Crystal record: AlPN2 (Pmma)

This crystal was modelled from AlBN2 (Pmma; itself made from BN by substitution) by replacing B by P.

How was it computed?
Structure relaxed by rev-vdW-DF2 in the program VASP.

Computing times, on virtual CPUs of a shared server
Method | k-points | One run
rev-vdW-DF2 (VASP) | 6×14×8 | 2 min on 4 CPUs
r2SCAN (VASP) | 6×14×8 | 6.5 min on 4 CPUs
One run is the wall time to compute the 8-atom cell from scratch, at fixed geometry with those k-points, plus any analysis of its bands, orbitals and charges, which differs between methods.

The cell's proportions changed by 43% as it relaxed. A machine-learned potential finds that this structure, once disturbed, distorts and gains at least 352 meV per atom. The density of states is a broadened average over interpolated bands, and can be 20% or more from the value at the Fermi level itself. The formation energy's elemental references include orthorhombic P.

What does the calculation predict?
Property | rev-vdW-DF2
Formation energy (eV/atom) | −0.217
Volume per atom (Å³) | 11.71
Density of states at E_F (states/eV per atom) | 0.25

It has no band gap in rev-vdW-DF2.

Where are the atoms?
The crystal is orthorhombic, Pmma (No. 51), with a = 5.685 Å, b = 3.312 Å, c = 4.975 Å. Its sites are P 2e (3/4, 0, 0.020); N 2f (1/4, 1/2, 0.103), 2e (1/4, 0, 0.642); Al 2f (1/4, 1/2, 0.473).